Crystal record: Ti3IrAgIn3 (P-6)

Ti3IrAgIn3 was modelled from Ti3IrRhIn3 (P-6) by replacing Rh by Ag.

We optimised the atoms and lattice with plane-wave r2SCAN, keeping the symmetry. For comparison we relaxed it with the hybrid HSE06, PBEsol and the machine-learned potential PET-MAD-S 1.6.

Computing times, on virtual CPUs of a shared Intel Xeon server
Method | k-points | One run
r2SCAN | 6×6×11 | 1.7 min on 1 CPU
PBEsol | 6×6×11 | 80 s on 1 CPU
r2SCAN+SOC | 6×6×11 | 2.9 min on 2 CPUs
HSE06 | 5×5×9 | 1.7 min on 6 CPUs
PET-MAD-S 1.6 | n/a | under 1 s on 1 CPU
PBEsol+DMFT (w2dynamics) | 12×6×6 | not given
One run is the wall time to compute the 8-atom cell from scratch, at fixed geometry with those k-points, plus any analysis of its bands, orbitals and charges, which differs between methods. DMFT's k-points and times are for primitive cells, which can have fewer atoms, and one run covers its bands and all the iterations of its loop.

HSE06 tends to make a metal's bands too wide and its moments too large, so a GGA is often nearer to measurement. The density of states is a broadened average over interpolated bands, and can be 20% or more from the value at the Fermi level itself. A review of the runs doubts the density of states, as the average over energy may be far from the value at the Fermi level itself, and can even change the other way.

Property | r2SCAN | HSE06 | PBEsol | PET-MAD-S 1.6
Formation energy (eV/atom) | −0.378 | −0.362 | −0.346 | −0.378
Volume per atom (Å³) | 18.48 | 18.45 | 18.02 | 18.39
Bulk modulus (GPa) | n/a | n/a | 116 | 117
Density of states at E_F (states/eV per atom) | 0.73 | 0.41 | 0.81 | n/a
Shear modulus (GPa) | n/a | n/a | 62 | 52
Debye temperature from elasticity (K) | n/a | n/a | 329 | 305
Highest phonon at Γ (cm⁻¹) | n/a | n/a | 262 | 266

It has no band gap in r2SCAN, and the states at the Fermi level are mainly Ti d. It has none in HSE06 either. Dynamical mean-field theory (PBEsol+DMFT in w2dynamics; U = 3.7 eV and J = 0.57 eV on Ti d) describes the paramagnet at 600 K. Such results depend on U and J. The paramagnet is a Fermi liquid. It has a mass enhancement of 1.2 and no large unscreened d moment.

At 0 K, r2SCAN finds no imaginary vibration in a supercell of 128 atoms.

data_Ti3IrAgIn3
_symmetry_space_group_name_H-M 'P-6'
_symmetry_Int_Tables_number 174
_cell_length_a 7.473
_cell_length_b 7.473
_cell_length_c 3.057
_cell_angle_alpha 90
_cell_angle_beta 90
_cell_angle_gamma 120
loop_
_atom_site_label
_atom_site_fract_x
_atom_site_fract_y
_atom_site_fract_z
Ti1 0.301 0.2526 0
Ag1 0.6667 0.3333 0.5
In1 0.0836 0.4334 0.5
Ir1 0 0 0.5